Relaxed structures: Nb3Pd4Si4

In Nb3Pd4Si4, every Nb atom was replaced by Ti or Hf. Each began in the structure of Nb3Pd4Si4, and the atoms and the lattice relaxed within its symmetry.

Nb3Pd4Si4 (Immm), relaxed in MS-PBEl (VASP):
{"group": "Immm", "cell": {"a": 3.876, "b": 6.728, "c": 12.778}, "sites": [["Nb", "2a", 0, 0, 0], ["Nb", "4j", 0, 0.5, 0.1058], ["Pd", "8l", 0, 0.2963, 0.3256], ["Si", "4h", 0, 0.1968, 0.5], ["Si", "4i", 0, 0, 0.2154]]}

Nb3Pd4Si4 (Immm), relaxed in r2SCAN+SOC (our DFT code):
{"group": "Immm", "cell": {"a": 3.87, "b": 6.763, "c": 12.822}, "sites": [["Nb", "2a", 0, 0, 0], ["Nb", "4j", 0, 0.5, 0.1043], ["Pd", "8l", 0, 0.2961, 0.3256], ["Si", "4h", 0, 0.2002, 0.5], ["Si", "4i", 0, 0, 0.2161]]}

Nb3Pd4Si4 (Immm), relaxed in HSE12s (our DFT code):
{"group": "Immm", "cell": {"a": 3.814, "b": 6.771, "c": 12.834}, "sites": [["Nb", "2a", 0, 0, 0], ["Nb", "4j", 0, 0.5, 0.1017], ["Pd", "8l", 0, 0.2961, 0.3259], ["Si", "4h", 0, 0.2076, 0.5], ["Si", "4i", 0, 0, 0.2187]]}

Ti3Pd4Si4 (Immm), relaxed in r2SCAN+SOC (our DFT code):
{"group": "Immm", "cell": {"a": 3.855, "b": 6.751, "c": 12.655}, "sites": [["Pd", "8l", 0, 0.2958, 0.3269], ["Si", "4h", 0, 0.1804, 0.5], ["Si", "4i", 0, 0, 0.2147], ["Ti", "2a", 0, 0, 0], ["Ti", "4j", 0, 0.5, 0.1172]]}

Hf3Pd4Si4 (Immm), relaxed in MS-PBEl (VASP):
{"group": "Immm", "cell": {"a": 3.964, "b": 6.725, "c": 13.001}, "sites": [["Hf", "2a", 0, 0, 0], ["Hf", "4j", 0, 0.5, 0.1207], ["Pd", "8l", 0, 0.296, 0.3259], ["Si", "4h", 0, 0.1866, 0.5], ["Si", "4i", 0, 0, 0.214]]}

Hf3Pd4Si4 (Immm), relaxed in r2SCAN+SOC (our DFT code):
{"group": "Immm", "cell": {"a": 3.964, "b": 6.753, "c": 13.021}, "sites": [["Hf", "2a", 0, 0, 0], ["Hf", "4j", 0, 0.5, 0.1209], ["Pd", "8l", 0, 0.296, 0.3262], ["Si", "4h", 0, 0.1864, 0.5], ["Si", "4i", 0, 0, 0.2142]]}

Hf3Pd4Si4 (Immm), relaxed in HSE12s (our DFT code):
{"group": "Immm", "cell": {"a": 3.963, "b": 6.73, "c": 13.04}, "sites": [["Hf", "2a", 0, 0, 0], ["Hf", "4j", 0, 0.5, 0.1216], ["Pd", "8l", 0, 0.296, 0.3264], ["Si", "4h", 0, 0.1862, 0.5], ["Si", "4i", 0, 0, 0.2145]]}

Hf3Pd4Si4 (Immm), held on the lattice of Nb3Pd4Si4, relaxed in r2SCAN (our DFT code):
{"group": "Immm", "cell": {"a": 3.873, "b": 6.759, "c": 12.813}, "sites": [["Hf", "2a", 0, 0, 0], ["Hf", "4j", 0, 0.5, 0.1209], ["Pd", "8l", 0, 0.2972, 0.3266], ["Si", "4h", 0, 0.1853, 0.5], ["Si", "4i", 0, 0, 0.2146]]}

Hf3Pd4Si4 (Immm), held on the lattice of Nb3Pd4Si4, relaxed in PBEsol (our DFT code):
{"group": "Immm", "cell": {"a": 3.87, "b": 6.703, "c": 12.717}, "sites": [["Hf", "2a", 0, 0, 0], ["Hf", "4j", 0, 0.5, 0.1204], ["Pd", "8l", 0, 0.2975, 0.3262], ["Si", "4h", 0, 0.1861, 0.5], ["Si", "4i", 0, 0, 0.2147]]}

Hf3Pd4Si4 (Immm), held on the lattice of Nb3Pd4Si4, relaxed in r2SCAN+SOC (our DFT code):
{"group": "Immm", "cell": {"a": 3.869, "b": 6.762, "c": 12.822}, "sites": [["Hf", "2a", 0, 0, 0], ["Hf", "4j", 0, 0.5, 0.1209], ["Pd", "8l", 0, 0.2971, 0.3266], ["Si", "4h", 0, 0.1854, 0.5], ["Si", "4i", 0, 0, 0.2146]]}

Hf3Pd4Si4 (Immm), held on the lattice of Nb3Pd4Si4, relaxed in HSE06 (our DFT code):
{"group": "Immm", "cell": {"a": 3.819, "b": 6.785, "c": 12.862}, "sites": [["Hf", "2a", 0, 0, 0], ["Hf", "4j", 0, 0.5, 0.1214], ["Pd", "8l", 0, 0.2973, 0.327], ["Si", "4h", 0, 0.1855, 0.5], ["Si", "4i", 0, 0, 0.2151]]}
